Relaxed structures: HfC

Films of HfC with (001) faces were cut to different thicknesses. Each has the bulk's composition, and bare surfaces. The in-plane lattice was held at the bulk's, and all atoms relaxed.

The (001) surface of HfC (Fm-3m), 16.3 Å film, relaxed in PBE (Quantum ESPRESSO):
14
Lattice="3.2896 0 0 0 3.2896 0 0 0 26.9413" pbc="T T F"
C 0 0 6.481
Hf 1.645 1.645 6.573
Hf 0 0 8.842
C 1.645 1.645 8.798
C 0 0 11.133
Hf 1.645 1.645 11.15
Hf 0 0 13.471
C 1.645 1.645 13.471
C 0 0 15.808
Hf 1.645 1.645 15.791
Hf 0 0 18.099
C 1.645 1.645 18.144
Hf 1.645 1.645 20.368
C 0 0 20.46

The (001) surface of HfC (Fm-3m), 20.9 Å film, relaxed in PBE (Quantum ESPRESSO):
18
Lattice="3.2896 0 0 0 3.2896 0 0 0 31.5883" pbc="T T F"
C 0 0 6.484
Hf 1.645 1.645 6.574
Hf 0 0 8.842
C 1.645 1.645 8.797
C 0 0 11.13
Hf 1.645 1.645 11.151
Hf 0 0 13.473
C 1.645 1.645 13.465
C 0 0 15.794
Hf 1.645 1.645 15.794
Hf 0 0 18.115
C 1.645 1.645 18.124
Hf 1.645 1.645 20.437
C 0 0 20.458
Hf 0 0 22.746
C 1.645 1.645 22.792
Hf 1.645 1.645 25.014
C 0 0 25.104
